Relaxed structures: Mg3RuPd2Sn3

In Mg3RuPd2Sn3, every Sn atom was replaced by Si, Ge or Pb. Each began in the structure of Mg3RuPd2Sn3, and the atoms and the lattice relaxed within its symmetry.

Mg3RuPd2Sn3 (P-62m), relaxed in PBEsol:
{"group": "P-62m", "cell": {"a": 7.541, "c": 3.343}, "sites": [["Mg", "3f", 0, 0.6146, 0], ["Pd", "2d", "1/3", "2/3", 0.5], ["Ru", "1a", 0, 0, 0], ["Sn", "3g", 0, 0.2797, 0.5]]}

Mg3RuPd2Si3 (P-62m), relaxed in PBEsol:
{"group": "P-62m", "cell": {"a": 7.088, "c": 3.1}, "sites": [["Mg", "3f", 0, 0.6144, 0], ["Pd", "2d", "1/3", "2/3", 0.5], ["Ru", "1a", 0, 0, 0], ["Si", "3g", 0, 0.2747, 0.5]]}

Mg3RuPd2Ge3 (P-62m), relaxed in PBEsol:
{"group": "P-62m", "cell": {"a": 7.205, "c": 3.176}, "sites": [["Ge", "3g", 0, 0.2756, 0.5], ["Mg", "3f", 0, 0.6138, 0], ["Pd", "2d", "1/3", "2/3", 0.5], ["Ru", "1a", 0, 0, 0]]}

Mg3RuPd2Pb3 (P-62m), relaxed in PBEsol:
{"group": "P-62m", "cell": {"a": 7.684, "c": 3.436}, "sites": [["Mg", "3f", 0, 0.6138, 0], ["Pb", "3g", 0, 0.2797, 0.5], ["Pd", "2d", "1/3", "2/3", 0.5], ["Ru", "1a", 0, 0, 0]]}

Mg3RuPd2Pb3 (P-62m), held on the lattice of Mg3RuPd2Sn3, relaxed in r2SCAN:
{"group": "P-62m", "cell": {"a": 7.569, "c": 3.366}, "sites": [["Mg", "3f", 0, 0.6157, 0], ["Pb", "3g", 0, 0.2825, 0.5], ["Pd", "2d", "1/3", "2/3", 0.5], ["Ru", "1a", 0, 0, 0]]}

Mg3RuPd2Pb3 (P-62m), held on the lattice of Mg3RuPd2Sn3, relaxed in PBEsol:
{"group": "P-62m", "cell": {"a": 7.541, "c": 3.343}, "sites": [["Mg", "3f", 0, 0.6151, 0], ["Pb", "3g", 0, 0.2823, 0.5], ["Pd", "2d", "1/3", "2/3", 0.5], ["Ru", "1a", 0, 0, 0]]}
